Trigonal BaHgTe2 from first principles

BaHgTe2 was derived from PbZnS2 (R-3m; itself made from PbTe by substitution) by replacing S by Te, then replacing Zn by Hg, then replacing Pb by Ba.

We optimised the atoms and lattice with plane-wave PBEsol in Quantum ESPRESSO, keeping the symmetry. We then ran the hybrid HSEsol (VASP) and SCAN (VASP) on the result. For comparison we relaxed it with the machine-learned potential PET-MAD-S 1.6.

Computing times, on virtual CPUs of a shared server
Method | k-points | One run
PBEsol (Quantum ESPRESSO) | 9×9×9 | 3 min on 2 CPUs
SCAN (VASP) | 9×9×9 | not given
HSEsol (VASP) | 5×5×5 | not given
PET-MAD-S 1.6 | n/a | under 1 s on 1 CPU
One run is the wall time to compute the 4-atom cell from scratch, at fixed geometry with those k-points, plus any analysis of its bands, orbitals and charges, which differs between methods.

A machine-learned potential finds that this structure, once disturbed, distorts and gains at least 137 meV per atom. Spin-orbit coupling is left out of the properties listed below, though the crystal holds Hg and Te.

The crystal is trigonal (R-3m). Its primitive cell in POSCAR format:
BaHgTe2
1.0
-4.665 0 0
2.3325 -4.04 0
2.3325 1.3467 7.3047
Te Hg Ba
2 1 1
Direct
0.4738 0.2369 0.7107
0.5262 0.7631 0.2893
0 0.5 0.5
0 0 0

Ba has 6 Te at 3.42 Å; Hg has 6 Te at 3.10 Å.

At 0 K, local-orbital PBE in the program CP2K finds it unstable against strain.

Property | Method and value
Band gap (eV) | PBEsol gives 0.19, HSEsol gives 0.78, SCAN gives 0.42
Formation energy (eV/atom) | PBEsol gives −0.746, PET-MAD-S 1.6 gives −0.980
Volume per atom (Å³) | PBEsol gives 34.42, PET-MAD-S 1.6 gives 35.52
Highest TO phonon at Γ (cm⁻¹) | PET-MAD-S 1.6 gives 111

The PBEsol gap is so narrow that the bands may be crossed or inverted.